Relaxed structures: Cs3RbK2BiAs

In Cs3RbK2BiAs, every K atom was replaced by Li or Na. Each began in the structure of Cs3RbK2BiAs, and the atoms and the lattice relaxed within its symmetry.

Cs3RbK2BiAs (P3m1), relaxed in r2SCAN (VASP):
{"group": "P3m1", "cell": {"a": 6.161, "c": 11.732}, "sites": [["As", "1b", "1/3", "2/3", 0.6714], ["Bi", "1a", 0, 0, 0.1641], ["Cs", "1a", 0, 0, 0.5112], ["Cs", "1b", "1/3", "2/3", 0.3405], ["Cs", "1b", "1/3", "2/3", 0.9928], ["K", "1c", "2/3", "1/3", 0.1613], ["K", "1c", "2/3", "1/3", 0.674], ["Rb", "1a", 0, 0, 0.8301]]}

Cs3RbK2BiAs (P3m1), relaxed in PBEsol (VASP):
{"group": "P3m1", "cell": {"a": 6.089, "c": 11.508}, "sites": [["As", "1b", "1/3", "2/3", 0.6702], ["Bi", "1a", 0, 0, 0.1645], ["Cs", "1a", 0, 0, 0.5099], ["Cs", "1b", "1/3", "2/3", 0.3411], ["Cs", "1b", "1/3", "2/3", 0.9927], ["K", "1c", "2/3", "1/3", 0.1623], ["K", "1c", "2/3", "1/3", 0.6735], ["Rb", "1a", 0, 0, 0.831]]}

Cs3RbK2BiAs (P3m1), relaxed in vdW-DF2 (VASP):
{"group": "P3m1", "cell": {"a": 6.299, "c": 12.09}, "sites": [["As", "1b", "1/3", "2/3", 0.6716], ["Bi", "1a", 0, 0, 0.1629], ["Cs", "1a", 0, 0, 0.5109], ["Cs", "1b", "1/3", "2/3", 0.34], ["Cs", "1b", "1/3", "2/3", 0.9907], ["K", "1c", "2/3", "1/3", 0.1616], ["K", "1c", "2/3", "1/3", 0.6764], ["Rb", "1a", 0, 0, 0.8312]]}

Cs3RbK2BiAs (P3m1), relaxed in HSE06 (VASP):
{"group": "P3m1", "cell": {"a": 6.184, "c": 11.747}, "sites": [["As", "1b", "1/3", "2/3", 0.6709], ["Bi", "1a", 0, 0, 0.164], ["Cs", "1a", 0, 0, 0.5111], ["Cs", "1b", "1/3", "2/3", 0.34], ["Cs", "1b", "1/3", "2/3", 0.992], ["K", "1c", "2/3", "1/3", 0.1617], ["K", "1c", "2/3", "1/3", 0.675], ["Rb", "1a", 0, 0, 0.8306]]}

Cs3RbLi2BiAs (P3m1), unstable to distortion according to a learned potential, relaxed in PBEsol (VASP):
{"group": "P3m1", "cell": {"a": 5.133, "c": 14.21}, "sites": [["As", "1b", "1/3", "2/3", 0.6783], ["Bi", "1a", 0, 0, 0.1622], ["Cs", "1a", 0, 0, 0.5334], ["Cs", "1b", "1/3", "2/3", 0.0022], ["Cs", "1b", "1/3", "2/3", 0.3213], ["Li", "1c", "2/3", "1/3", 0.162], ["Li", "1c", "2/3", "1/3", 0.6794], ["Rb", "1a", 0, 0, 0.8065]]}

Cs3RbLi2BiAs (P3m1), unstable to distortion according to a learned potential, relaxed in HSE06 (VASP) (doubtful: it relaxed to a cell whose proportions differ from the given one's by over 8%):
{"group": "P3m1", "cell": {"a": 5.176, "c": 15.057}, "sites": [["As", "1b", "1/3", "2/3", 0.6796], ["Bi", "1a", 0, 0, 0.1613], ["Cs", "1a", 0, 0, 0.54], ["Cs", "1b", "1/3", "2/3", 0.0081], ["Cs", "1b", "1/3", "2/3", 0.313], ["Li", "1c", "2/3", "1/3", 0.1606], ["Li", "1c", "2/3", "1/3", 0.6807], ["Rb", "1a", 0, 0, 0.8019]]}

Cs3RbNa2BiAs (P3m1), relaxed in PBEsol (VASP):
{"group": "P3m1", "cell": {"a": 5.638, "c": 12.056}, "sites": [["As", "1b", "1/3", "2/3", 0.6727], ["Bi", "1a", 0, 0, 0.1643], ["Cs", "1a", 0, 0, 0.5155], ["Cs", "1b", "1/3", "2/3", 0.3368], ["Cs", "1b", "1/3", "2/3", 0.9936], ["Na", "1c", "2/3", "1/3", 0.1637], ["Na", "1c", "2/3", "1/3", 0.6763], ["Rb", "1a", 0, 0, 0.8224]]}

Cs3RbNa2BiAs (P3m1), relaxed in vdW-DF2 (VASP):
{"group": "P3m1", "cell": {"a": 5.782, "c": 12.976}, "sites": [["As", "1b", "1/3", "2/3", 0.6773], ["Bi", "1a", 0, 0, 0.1627], ["Cs", "1a", 0, 0, 0.5193], ["Cs", "1b", "1/3", "2/3", 0.332], ["Cs", "1b", "1/3", "2/3", 0.9928], ["Na", "1c", "2/3", "1/3", 0.1625], ["Na", "1c", "2/3", "1/3", 0.6801], ["Rb", "1a", 0, 0, 0.8186]]}

Cs3RbNa2BiAs (P3m1), relaxed in HSE06 (VASP):
{"group": "P3m1", "cell": {"a": 5.678, "c": 12.483}, "sites": [["As", "1b", "1/3", "2/3", 0.6752], ["Bi", "1a", 0, 0, 0.1636], ["Cs", "1a", 0, 0, 0.5189], ["Cs", "1b", "1/3", "2/3", 0.3327], ["Cs", "1b", "1/3", "2/3", 0.9941], ["Na", "1c", "2/3", "1/3", 0.1629], ["Na", "1c", "2/3", "1/3", 0.6782], ["Rb", "1a", 0, 0, 0.8198]]}
